Relaxed structures: LaNiGa3

In LaNiGa3, one Ga atom in 15 (6-fold site) was replaced by Al, Zn or Sn. All runs used one cell of 25 atoms, in which the atoms and the lattice relaxed.

Al substituting for Ga (6-fold site) in LaNiGa3 (I4mm), 1 in 15, relaxed in r2SCAN:
25
Lattice="-6.4246 -2.1373 5.1182 6.4246 2.1373 5.1182 -2.142 6.4134 5.1182" pbc="T T T"
Ga -2.11 0.035 2.598
Al 0 2.138 2.603
Ni 0.004 0.007 3.71
La -2.146 2.137 5.166
La 2.146 2.139 5.166
Ga -4.3 -0.003 6.024
Ga 0.002 4.282 6.075
Ga -2.167 -0.006 7.711
Ga -4.315 2.103 7.717
Ga 0 2.138 7.716
Ga -2.149 4.291 7.709
Ga 2.167 4.282 7.711
Ga -0.018 6.453 7.72
Ni -6.429 2.131 8.828
Ni -2.156 2.143 8.78
Ni 2.156 2.133 8.78
Ni 2.141 6.413 8.801
La -4.283 4.276 10.239
La 0.004 4.288 10.22
Ga -2.125 2.142 11.142
Ga -2.144 6.407 11.193
Ga 2.141 6.413 11.176
Ga -2.124 4.235 12.838
Ga 0.007 6.397 12.827
La -2.146 6.401 15.338

Al substituting for Ga (6-fold site) in LaNiGa3 (I4mm), 1 in 15, relaxed in PBEsol:
25
Lattice="-6.3788 -2.122 5.0697 6.3788 2.122 5.0697 -2.1267 6.3671 5.0697" pbc="T T T"
Ga -2.097 0.031 2.573
Al 0 2.122 2.582
Ni 0.005 0.004 3.677
La -2.132 2.122 5.116
La 2.132 2.123 5.116
Ga -4.268 -0.003 5.965
Ga 0.002 4.25 6.015
Ga -2.151 -0.006 7.637
Ga -4.282 2.091 7.643
Ga 0 2.122 7.645
Ga -2.134 4.259 7.635
Ga 2.151 4.251 7.637
Ga -0.014 6.403 7.646
Ni -6.384 2.119 8.747
Ni -2.14 2.126 8.699
Ni 2.14 2.118 8.699
Ni 2.126 6.367 8.722
La -4.253 4.245 10.141
La 0.003 4.258 10.123
Ga -2.111 2.126 11.034
Ga -2.129 6.362 11.085
Ga 2.126 6.367 11.069
Ga -2.113 4.208 12.715
Ga 0.007 6.353 12.705
La -2.13 6.354 15.193

Zn substituting for Ga (6-fold site) in LaNiGa3 (I4mm), 1 in 15, relaxed in r2SCAN:
25
Lattice="-6.4174 -2.1411 5.1058 6.4174 2.1411 5.1058 -2.1389 6.4226 5.1058" pbc="T T T"
Ga -2.119 0.011 2.591
Zn 0 2.141 2.583
La -2.137 2.137 5.11
La 2.137 2.145 5.11
Ga -4.29 0.007 6.05
Ga 0.002 0.002 6.062
Ga -0.002 4.28 6.062
Ga -2.147 0 7.688
Ga -4.298 2.13 7.696
Ga 0 2.141 7.697
Ga -2.156 4.271 7.68
Ga 2.147 4.282 7.688
Ga -0.024 6.45 7.694
Ni -2.144 2.139 8.787
Ni 2.144 2.142 8.787
Ni -6.417 2.18 8.817
Ni -2.139 6.383 8.817
Ni 2.139 6.423 8.77
La -4.278 4.282 10.224
La -0.002 4.299 10.195
La 4.28 8.547 10.195
Ga 2.139 6.423 11.137
Ga -2.127 2.134 11.155
Ga -2.115 4.255 12.8
Ga 0.017 6.434 12.786

Zn substituting for Ga (6-fold site) in LaNiGa3 (I4mm), 1 in 15, relaxed in PBEsol:
25
Lattice="-6.3694 -2.1257 5.0569 6.3694 2.1257 5.0569 -2.1226 6.3753 5.0569" pbc="T T T"
Ga -2.104 0.008 2.564
Zn 0 2.125 2.551
La -2.119 2.121 5.059
La 2.119 2.129 5.059
Ga -4.263 0.008 5.989
Ga 0.002 0.001 6.006
Ga -0.001 4.249 6.006
Ga -2.132 0.002 7.615
Ga -4.265 2.117 7.621
Ga 0 2.125 7.625
Ga -2.141 4.241 7.607
Ga 2.132 4.249 7.615
Ga -0.023 6.402 7.62
Ni -2.129 2.125 8.706
Ni 2.129 2.125 8.706
Ni -6.368 2.159 8.735
Ni -2.123 6.341 8.735
Ni 2.124 6.376 8.686
La -4.246 4.25 10.129
La -0.003 4.268 10.098
La 4.25 8.484 10.098
Ga -2.106 2.116 11.046
Ga 2.124 6.376 11.025
Ga -2.099 4.223 12.677
Ga 0.018 6.385 12.664

Sn substituting for Ga (6-fold site) in LaNiGa3 (I4mm), 1 in 15, relaxed in r2SCAN:
25
Lattice="-6.4496 -2.1598 5.1301 6.4496 2.1598 5.1301 -2.149 6.4768 5.1301" pbc="T T T"
Ga -2.159 -0.03 2.617
Sn 0 2.159 2.599
La -2.147 6.466 5.125
La 2.165 2.15 5.194
La -2.165 2.168 5.194
Ga -4.236 -0.003 6.011
Ga -0.004 -0.001 6.07
Ga 0.005 4.319 6.07
Ga -2.165 -0.009 7.745
Ga -4.29 2.188 7.747
Ga 0 2.159 7.736
Ga -2.151 4.291 7.728
Ga 2.166 4.327 7.745
Ga 0.022 6.451 7.743
Ni -2.145 2.143 8.797
Ni -6.453 2.245 8.838
Ni 2.146 2.176 8.797
Ni -2.145 6.39 8.838
Ni 2.151 6.477 8.823
La -4.299 4.318 10.283
La -0.002 4.329 10.255
Ga -2.213 2.162 11.141
Ga 2.151 6.477 11.185
Ga -2.17 4.344 12.873
Ga 0.003 6.504 12.859

Sn substituting for Ga (6-fold site) in LaNiGa3 (I4mm), 1 in 15, relaxed in PBEsol:
25
Lattice="-6.4011 -2.144 5.0818 6.4011 2.144 5.0818 -2.1327 6.429 5.0818" pbc="T T T"
Ga -2.142 -0.028 2.592
Sn 0 2.143 2.578
La 2.149 2.134 5.143
La -2.149 2.153 5.143
La -2.13 6.421 5.078
Ga -4.201 -0.004 5.955
Ga -0.006 0.002 6.011
Ga 0.007 4.285 6.011
Ga -2.148 -0.01 7.674
Ga 0 2.143 7.661
Ga -4.259 2.17 7.673
Ga -2.135 4.258 7.652
Ga 2.149 4.296 7.674
Ga 0.02 6.404 7.669
Ni -2.128 2.127 8.716
Ni 2.129 2.159 8.716
Ni 2.134 6.43 8.743
Ni -6.405 2.231 8.757
Ni -2.128 6.34 8.757
La -4.267 4.286 10.183
La -0.002 4.294 10.16
Ga -2.199 2.146 11.037
Ga 2.134 6.43 11.079
Ga 0.002 6.458 12.734
Ga -2.153 4.311 12.751
